Mg3CuZn2O6 (Cm)

Mg3CuZn2O6 was derived from Mg3CdZn2O6 (Cm; itself made from ZnO by substitution) by replacing Cd by Hg, then replacing Hg by Cu.

Method
The geometry is from PBEsol (VASP, 520 eV cutoff) under symmetry constraints. Values from the machine-learned potential MACE-MPA-0 follow a separate relaxation.

Computing times, on virtual CPUs of a shared server
Method | k-points | One run
PBEsol (VASP) | 10×6×4 | 4.1 min on 8 CPUs
MACE-MPA-0 | n/a | under 1 s on 1 CPU
One run is the wall time to compute the 12-atom cell from scratch, at fixed geometry with those k-points, plus any analysis of its bands, orbitals and charges, which differs between methods.

The density of states is a broadened average over interpolated bands, and can be 20% or more from the value at the Fermi level itself. PBEsol often misses the gap of magnetic compounds like this one. The spins were started parallel, and another order may lie lower.

Properties
Property | Method and value
Formation energy (eV/atom) | PBEsol gives −1.901, MACE-MPA-0 gives −1.986
Spin moment per atom (μB) | PBEsol gives 0.08
Volume per atom (Å³) | PBEsol gives 11.76, MACE-MPA-0 gives 12.26
Bulk modulus (GPa) | MACE-MPA-0 gives 121
Density of states within 0.4 eV of E_F (states/eV per atom) | PBEsol gives 0.24

It has no band gap in PBEsol, and the states at the Fermi level are mainly Cu d and O p.

Stability
At 0 K, MACE-MPA-0 finds no imaginary vibration in a supercell of 48 atoms.

Structure
Monoclinic, Cm (No. 8), with a = 16.972 Å, b = 3.293 Å, c = 5.048 Å, β = 90.2°
O 2a (0.8883, 0, 0.110), 2a (0.4439, 0, 0.610), 2a (0.2221, 0, 0.114), 2a (0.7781, 0, 0.609), 2a (0.5558, 0, 0.112), 2a (0.1103, 0, 0.616)
Mg 2a (0.8906, 0, 0.501), 2a (0.7762, 0, 0.009), 2a (0.1103, 0, 0.010)
Zn 2a (0.4447, 0, 0.003), 2a (0.5558, 0, 0.505)
Cu 2a (0.2240, 0, 0.518)